Relaxed structures: ZrPt2S2Se4

In ZrPt2S2Se4, every Zr atom was replaced by Ti or Sn. Each began in the structure of ZrPt2S2Se4, and the atoms and the lattice relaxed within its symmetry.

ZrPt2S2Se4 (P3m1), relaxed in r2SCAN+D3(BJ) (VASP):
{"group": "P3m1", "cell": {"a": 3.688, "c": 16.488}, "sites": [["Pt", "1a", 0, 0, 0.3486], ["Pt", "1a", 0, 0, 0.6503], ["S", "1b", "1/3", "2/3", 0.0939], ["S", "1b", "1/3", "2/3", 0.4195], ["Se", "1b", "1/3", "2/3", 0.7307], ["Se", "1c", "2/3", "1/3", 0.2695], ["Se", "1c", "2/3", "1/3", 0.571], ["Se", "1c", "2/3", "1/3", 0.9088], ["Zr", "1a", 0, 0, 0.0078]]}

ZrPt2S2Se4 (P3m1), relaxed in rev-vdW-DF2 (VASP):
{"group": "P3m1", "cell": {"a": 3.707, "c": 16.155}, "sites": [["Pt", "1a", 0, 0, 0.35], ["Pt", "1a", 0, 0, 0.6492], ["S", "1b", "1/3", "2/3", 0.0964], ["S", "1b", "1/3", "2/3", 0.4227], ["Se", "1b", "1/3", "2/3", 0.7321], ["Se", "1c", "2/3", "1/3", 0.2683], ["Se", "1c", "2/3", "1/3", 0.5675], ["Se", "1c", "2/3", "1/3", 0.9059], ["Zr", "1a", 0, 0, 0.008]]}

TiPt2S2Se4 (P3m1), relaxed in r2SCAN+D3(BJ) (VASP):
{"group": "P3m1", "cell": {"a": 3.621, "c": 16.377}, "sites": [["Pt", "1a", 0, 0, 0.3436], ["Pt", "1a", 0, 0, 0.6547], ["S", "1b", "1/3", "2/3", 0.0876], ["S", "1b", "1/3", "2/3", 0.4169], ["Se", "1b", "1/3", "2/3", 0.7379], ["Se", "1c", "2/3", "1/3", 0.2615], ["Se", "1c", "2/3", "1/3", 0.5726], ["Se", "1c", "2/3", "1/3", 0.9161], ["Ti", "1a", 0, 0, 0.0091]]}

TiPt2S2Se4 (P3m1), relaxed in rev-vdW-DF2 (VASP):
{"group": "P3m1", "cell": {"a": 3.647, "c": 15.95}, "sites": [["Pt", "1a", 0, 0, 0.3447], ["Pt", "1a", 0, 0, 0.6549], ["S", "1b", "1/3", "2/3", 0.0891], ["S", "1b", "1/3", "2/3", 0.4202], ["Se", "1b", "1/3", "2/3", 0.741], ["Se", "1c", "2/3", "1/3", 0.2597], ["Se", "1c", "2/3", "1/3", 0.5699], ["Se", "1c", "2/3", "1/3", 0.9121], ["Ti", "1a", 0, 0, 0.0085]]}

TiPt2S2Se4 (P3m1), held on the lattice of ZrPt2S2Se4, relaxed in r2SCAN+D3(BJ) (VASP):
{"group": "P3m1", "cell": {"a": 3.688, "c": 16.491}, "sites": [["Pt", "1a", 0, 0, 0.3442], ["Pt", "1a", 0, 0, 0.6544], ["S", "1b", "1/3", "2/3", 0.0849], ["S", "1b", "1/3", "2/3", 0.4153], ["Se", "1b", "1/3", "2/3", 0.735], ["Se", "1c", "2/3", "1/3", 0.2649], ["Se", "1c", "2/3", "1/3", 0.5748], ["Se", "1c", "2/3", "1/3", 0.9176], ["Ti", "1a", 0, 0, 0.0089]]}

TiPt2S2Se4 (P3m1), held on the lattice of ZrPt2S2Se4, relaxed in rev-vdW-DF2 (VASP):
{"group": "P3m1", "cell": {"a": 3.707, "c": 16.154}, "sites": [["Pt", "1a", 0, 0, 0.3461], ["Pt", "1a", 0, 0, 0.6537], ["S", "1b", "1/3", "2/3", 0.086], ["S", "1b", "1/3", "2/3", 0.4192], ["Se", "1b", "1/3", "2/3", 0.7369], ["Se", "1c", "2/3", "1/3", 0.2641], ["Se", "1c", "2/3", "1/3", 0.5716], ["Se", "1c", "2/3", "1/3", 0.914], ["Ti", "1a", 0, 0, 0.0084]]}
